Relaxed structures: LaPdBi2

In LaPdBi2, every Pd atom was replaced by Ni or Pt. Each began in the structure of LaPdBi2, and the atoms and the lattice relaxed within its symmetry.

LaPdBi2 (P4/nmm), relaxed in rev-vdW-DF2 (VASP):
{"group": "P4/nmm", "origin": 2, "cell": {"a": 4.701, "c": 9.795}, "sites": [["Bi", "2b", 0.25, 0.75, 0.5], ["Bi", "2c", 0.25, 0.25, 0.161], ["La", "2c", 0.25, 0.25, 0.7682], ["Pd", "2a", 0.25, 0.75, 0]]}

LaPdBi2 (P4/nmm), relaxed in HSE06 (our DFT code):
{"group": "P4/nmm", "origin": 2, "cell": {"a": 4.689, "c": 9.918}, "sites": [["Bi", "2b", 0.25, 0.75, 0.5], ["Bi", "2c", 0.25, 0.25, 0.1529], ["La", "2c", 0.25, 0.25, 0.7638], ["Pd", "2a", 0.25, 0.75, 0]]}

LaNiBi2 (P4/nmm), unstable to distortion according to a learned potential, relaxed in rev-vdW-DF2 (VASP):
{"group": "P4/nmm", "origin": 2, "cell": {"a": 4.598, "c": 9.807}, "sites": [["Bi", "2b", 0.25, 0.75, 0.5], ["Bi", "2c", 0.25, 0.25, 0.1392], ["La", "2c", 0.25, 0.25, 0.7709], ["Ni", "2a", 0.25, 0.75, 0]]}

LaNiBi2 (P4/nmm), unstable to distortion according to a learned potential, relaxed in HSE06 (our DFT code):
{"group": "P4/nmm", "origin": 2, "cell": {"a": 4.578, "c": 9.928}, "sites": [["Bi", "2b", 0.25, 0.75, 0.5], ["Bi", "2c", 0.25, 0.25, 0.1305], ["La", "2c", 0.25, 0.25, 0.7671], ["Ni", "2a", 0.25, 0.75, 0]]}

LaPtBi2 (P4/nmm), unstable to distortion according to a learned potential, relaxed in PBEsol (our DFT code):
{"group": "P4/nmm", "origin": 2, "cell": {"a": 4.693, "c": 9.612}, "sites": [["Bi", "2b", 0.25, 0.75, 0.5], ["Bi", "2c", 0.25, 0.25, 0.1643], ["La", "2c", 0.25, 0.25, 0.7727], ["Pt", "2a", 0.25, 0.75, 0]]}

LaPtBi2 (P4/nmm), unstable to distortion according to a learned potential, relaxed in rev-vdW-DF2 (VASP):
{"group": "P4/nmm", "origin": 2, "cell": {"a": 4.751, "c": 9.627}, "sites": [["Bi", "2b", 0.25, 0.75, 0.5], ["Bi", "2c", 0.25, 0.25, 0.1664], ["La", "2c", 0.25, 0.25, 0.7746], ["Pt", "2a", 0.25, 0.75, 0]]}

LaPtBi2 (P4/nmm), unstable to distortion according to a learned potential, relaxed in HSE06 (our DFT code):
{"group": "P4/nmm", "origin": 2, "cell": {"a": 4.73, "c": 9.791}, "sites": [["Bi", "2b", 0.25, 0.75, 0.5], ["Bi", "2c", 0.25, 0.25, 0.1539], ["La", "2c", 0.25, 0.25, 0.7684], ["Pt", "2a", 0.25, 0.75, 0]]}

LaNiBi2 (P4/nmm), held on the lattice of LaPdBi2, relaxed in r2SCAN (our DFT code):
{"group": "P4/nmm", "origin": 2, "cell": {"a": 4.698, "c": 10.012}, "sites": [["Bi", "2b", 0.25, 0.75, 0.5], ["Bi", "2c", 0.25, 0.25, 0.1283], ["La", "2c", 0.25, 0.25, 0.769], ["Ni", "2a", 0.25, 0.75, 0]]}

LaNiBi2 (P4/nmm), held on the lattice of LaPdBi2, relaxed in PBEsol (our DFT code):
{"group": "P4/nmm", "origin": 2, "cell": {"a": 4.651, "c": 9.749}, "sites": [["Bi", "2b", 0.25, 0.75, 0.5], ["Bi", "2c", 0.25, 0.25, 0.1355], ["La", "2c", 0.25, 0.25, 0.772], ["Ni", "2a", 0.25, 0.75, 0]]}

LaNiBi2 (P4/nmm), held on the lattice of LaPdBi2, relaxed in rev-vdW-DF2 (VASP):
{"group": "P4/nmm", "origin": 2, "cell": {"a": 4.701, "c": 9.797}, "sites": [["Bi", "2b", 0.25, 0.75, 0.5], ["Bi", "2c", 0.25, 0.25, 0.1373], ["La", "2c", 0.25, 0.25, 0.7722], ["Ni", "2a", 0.25, 0.75, 0]]}

LaNiBi2 (P4/nmm), held on the lattice of LaPdBi2, relaxed in HSE06 (our DFT code):
{"group": "P4/nmm", "origin": 2, "cell": {"a": 4.689, "c": 9.917}, "sites": [["Bi", "2b", 0.25, 0.75, 0.5], ["Bi", "2c", 0.25, 0.25, 0.1276], ["La", "2c", 0.25, 0.25, 0.7681], ["Ni", "2a", 0.25, 0.75, 0]]}
